Relaxed structures: Ni5Cu

Films of Ni5Cu with (110) faces were cut to different thicknesses. Each has the bulk's composition, and bare surfaces. Indices refer to the conventional cell of the ordered crystal (P4/mmm). On the cubic axes of the simpler crystal in which Ni and Cu aren't told apart, (110) is of the type {100}. The in-plane lattice was held at the bulk's, and all atoms relaxed.

The (110) surface of Ni5Cu (P4/mmm), 3.5 Å film, spin-polarized, relaxed in r2SCAN:
12
Lattice="10.5013 0 0 0 3.4888 0 0 0 14.7373" pbc="T T F"
Cu 5.251 0 6.497
Ni 1.734 0 6.577
Ni 8.767 0 6.577
Ni 0 1.744 6.553
Ni 3.464 1.744 6.569
Ni 7.037 1.744 6.569
Ni 0 0 8.185
Ni 3.464 0 8.168
Ni 7.037 0 8.168
Ni 1.734 1.744 8.161
Cu 5.251 1.744 8.24
Ni 8.767 1.744 8.161

The (110) surface of Ni5Cu (P4/mmm), 3.5 Å film, spin-polarized, relaxed in PBEsol:
12
Lattice="10.4381 0 0 0 3.4779 0 0 0 14.7373" pbc="T T F"
Cu 5.219 0 6.494
Ni 1.729 0 6.567
Ni 8.709 0 6.567
Ni 0 1.739 6.56
Ni 3.442 1.739 6.564
Ni 6.996 1.739 6.564
Ni 0 0 8.177
Ni 3.442 0 8.173
Ni 6.996 0 8.173
Ni 1.729 1.739 8.17
Cu 5.219 1.739 8.243
Ni 8.709 1.739 8.17

The (110) surface of Ni5Cu (P4/mmm), 5.2 Å film, spin-polarized, relaxed in r2SCAN:
18
Lattice="10.5013 0 0 0 3.4888 0 0 0 16.4747" pbc="T T F"
Cu 5.251 0 6.484
Ni 0 1.744 6.547
Ni 3.449 1.744 6.541
Ni 7.052 1.744 6.541
Ni 1.734 0 6.562
Ni 8.767 0 6.562
Ni 0 0 8.237
Ni 3.459 0 8.237
Ni 7.042 0 8.237
Ni 1.733 1.744 8.237
Cu 5.251 1.744 8.237
Ni 8.769 1.744 8.237
Ni 1.734 0 9.913
Ni 8.767 0 9.913
Ni 0 1.744 9.927
Ni 3.449 1.744 9.933
Ni 7.052 1.744 9.933
Cu 5.251 0 9.991

The (110) surface of Ni5Cu (P4/mmm), 5.2 Å film, spin-polarized, relaxed in PBEsol:
18
Lattice="10.4381 0 0 0 3.4779 0 0 0 16.4747" pbc="T T F"
Cu 5.219 0 6.472
Ni 3.428 1.739 6.544
Ni 7.01 1.739 6.544
Ni 1.727 0 6.565
Ni 8.711 0 6.565
Ni 0 1.739 6.56
Ni 0 0 8.237
Ni 3.456 0 8.237
Ni 6.982 0 8.237
Ni 1.731 1.739 8.237
Cu 5.219 1.739 8.237
Ni 8.707 1.739 8.237
Ni 1.727 0 9.91
Ni 8.711 0 9.91
Ni 0 1.739 9.915
Ni 3.428 1.739 9.931
Ni 7.01 1.739 9.931
Cu 5.219 0 10.003

The (110) surface of Ni5Cu (P4/mmm), 6.9 Å film, spin-polarized, relaxed in r2SCAN:
24
Lattice="10.5013 0 0 0 3.4888 0 0 0 18.212" pbc="T T F"
Cu 5.251 0 6.467
Ni 3.444 1.744 6.529
Ni 7.058 1.744 6.529
Ni 1.73 0 6.566
Ni 8.771 0 6.566
Ni 0 1.744 6.554
Ni 0 0 8.235
Ni 3.458 0 8.207
Ni 7.044 0 8.207
Ni 1.742 1.744 8.216
Cu 5.251 1.744 8.214
Ni 8.759 1.744 8.216
Ni 1.742 0 9.996
Cu 5.251 0 9.998
Ni 8.759 0 9.996
Ni 0 1.744 9.977
Ni 3.458 1.744 10.005
Ni 7.044 1.744 10.005
Ni 1.73 1.744 11.646
Ni 8.771 1.744 11.646
Ni 0 0 11.658
Ni 3.444 0 11.683
Ni 7.058 0 11.683
Cu 5.251 1.744 11.745

The (110) surface of Ni5Cu (P4/mmm), 6.9 Å film, spin-polarized, relaxed in PBEsol:
24
Lattice="10.4381 0 0 0 3.4779 0 0 0 18.212" pbc="T T F"
Cu 5.219 0 6.47
Ni 3.421 1.739 6.548
Ni 7.017 1.739 6.548
Ni 1.722 0 6.57
Ni 8.716 0 6.57
Ni 0 1.739 6.579
Ni 0 0 8.236
Ni 3.445 0 8.219
Ni 6.993 0 8.219
Ni 1.735 1.739 8.238
Cu 5.219 1.739 8.218
Ni 8.703 1.739 8.238
Ni 1.735 0 9.974
Cu 5.219 0 9.994
Ni 8.703 0 9.974
Ni 0 1.739 9.976
Ni 3.445 1.739 9.993
Ni 6.993 1.739 9.993
Ni 0 0 11.633
Ni 1.722 1.739 11.642
Ni 8.716 1.739 11.642
Ni 3.421 0 11.664
Ni 7.017 0 11.664
Cu 5.219 1.739 11.742
